MgHg5S2Te4 (P3m1)

MgHg5S2Te4 was modelled from CdHg5S2Te4 (P3m1; itself made from HgTe by substitution) by replacing Cd by Mg.

How was it computed?
We optimised the atoms and lattice with plane-wave PBEsol in VASP, keeping the symmetry. For comparison we relaxed it with the machine-learned potential PET-OMat-S and r2SCAN (VASP).

Computing times, on virtual CPUs of a shared Intel Xeon server
Method | k-points | One run
PBEsol (VASP) | 7×7×1 | 2 min on 1 CPU
r2SCAN (VASP) | 7×7×1 | 3.2 min on 4 CPUs
PET-OMat-S | n/a | under 1 s on 1 CPU
One run is the wall time to compute the 12-atom cell from scratch, at fixed geometry with those k-points, plus any analysis of its bands, orbitals and charges, which differs between methods.

The formation energy's elemental references include the S8 molecule.

Where are the atoms?
The crystal is trigonal (P3m1). Its primitive cell in fractional coordinates:
a, b, c = 4.452, 4.452, 21.823 Å; α, β, γ = 90°, 90°, 120°
S 0 0 0.6356
S 0.3333 0.6667 0.7829
Mg 0.6667 0.3333 0.3427
Te 0 0 0.1197
Te 0.3333 0.6667 0.2975
Te 0.6667 0.3333 0.4702
Te 0.6667 0.3333 0.9428
Hg 0 0 0.9918
Hg 0.3333 0.6667 0.1692
Hg 0 0 0.5193
Hg 0.3333 0.6667 0.6651
Hg 0.6667 0.3333 0.8131

Mg has 4 Te at 2.75 to 2.78 Å.

What does the calculation predict?
Formation energy (eV/atom): PBEsol gives −0.231, PET-OMat-S gives −0.235
Volume per atom (Å³): PBEsol gives 31.21, PET-OMat-S gives 33.12, r2SCAN gives 31.97
Bulk modulus (GPa): PBEsol gives 44, PET-OMat-S gives 36, r2SCAN gives 43
Shear modulus (GPa): PBEsol gives 13, PET-OMat-S gives 13, r2SCAN gives 13
Debye temperature from elasticity (K): PBEsol gives 145, PET-OMat-S gives 145, r2SCAN gives 146
Highest TO phonon at Γ (cm⁻¹): PBEsol gives 270, PET-OMat-S gives 260, r2SCAN gives 272

It has no band gap in PBEsol.

What is known of its stability?
At 0 K, PBEsol finds no imaginary vibration at the zone centre.